Relaxed structures: Sb2S

Hydrostatic pressure was applied to Sb2S. The atoms and the lattice relaxed at each pressure.

Sb2S (Cmce), at 2 GPa, relaxed in PBEsol (VASP):
{"group": "Cmce", "cell": {"a": 3.794, "b": 13.523, "c": 11.063}, "sites": [["S", "8f", 0, 0.1678, 0.6041], ["Sb", "8f", 0, 0.006, 0.8648], ["Sb", "8f", 0, 0.1709, 0.3771]]}

Sb2S (Cmce), at 4 GPa, relaxed in PBEsol (VASP):
{"group": "Cmce", "cell": {"a": 3.728, "b": 13.467, "c": 10.933}, "sites": [["S", "8f", 0, 0.1702, 0.6072], ["Sb", "8f", 0, 0.0082, 0.8653], ["Sb", "8f", 0, 0.1705, 0.3758]]}

Sb2S (Cmce), at 6 GPa, relaxed in PBEsol (VASP):
{"group": "Cmce", "cell": {"a": 3.662, "b": 13.43, "c": 10.843}, "sites": [["S", "8f", 0, 0.1727, 0.6095], ["Sb", "8f", 0, 0.0105, 0.866], ["Sb", "8f", 0, 0.1697, 0.3746]]}
